Relaxed structures: Sc3In2GaN6

In Sc3In2GaN6, every Ga atom was replaced by B or Al. Each began in the structure of Sc3In2GaN6, and the atoms and the lattice relaxed within its symmetry.

Sc3In2AlN6 (P3m1), relaxed in PBEsol (VASP):
{"group": "P3m1", "cell": {"a": 3.163, "c": 15.475}, "sites": [["Al", "1a", 0, 0, 0.3277], ["In", "1b", "1/3", "2/3", 0.4905], ["In", "1c", "2/3", "1/3", 0.6681], ["N", "1a", 0, 0, 0.0883], ["N", "1a", 0, 0, 0.5789], ["N", "1b", "1/3", "2/3", 0.2551], ["N", "1b", "1/3", "2/3", 0.7568], ["N", "1c", "2/3", "1/3", 0.398], ["N", "1c", "2/3", "1/3", 0.9213], ["Sc", "1a", 0, 0, 0.8379], ["Sc", "1b", "1/3", "2/3", 0.0052], ["Sc", "1c", "2/3", "1/3", 0.1723]]}
